Relaxed structures: RuSi

In RuSi, every Si atom was replaced by Al or Ti. Each began in the structure of RuSi, and the atoms and the lattice relaxed within its symmetry.

RuAl (Pm-3m), held on the lattice of RuSi, relaxed in PBEsol (our DFT code):
{"group": "Pm-3m", "cell": {"a": 2.91}, "sites": [["Al", "1b", 0.5, 0.5, 0.5], ["Ru", "1a", 0, 0, 0]]}

RuAl (Pm-3m), held on the lattice of RuSi, relaxed in PW91 (VASP):
{"group": "Pm-3m", "cell": {"a": 2.943}, "sites": [["Al", "1b", 0.5, 0.5, 0.5], ["Ru", "1a", 0, 0, 0]]}

RuAl (Pm-3m), held on the lattice of RuSi, relaxed in optB88-vdW (CP2K):
{"group": "Pm-3m", "cell": {"a": 2.952}, "sites": [["Al", "1b", 0.5, 0.5, 0.5], ["Ru", "1a", 0, 0, 0]]}
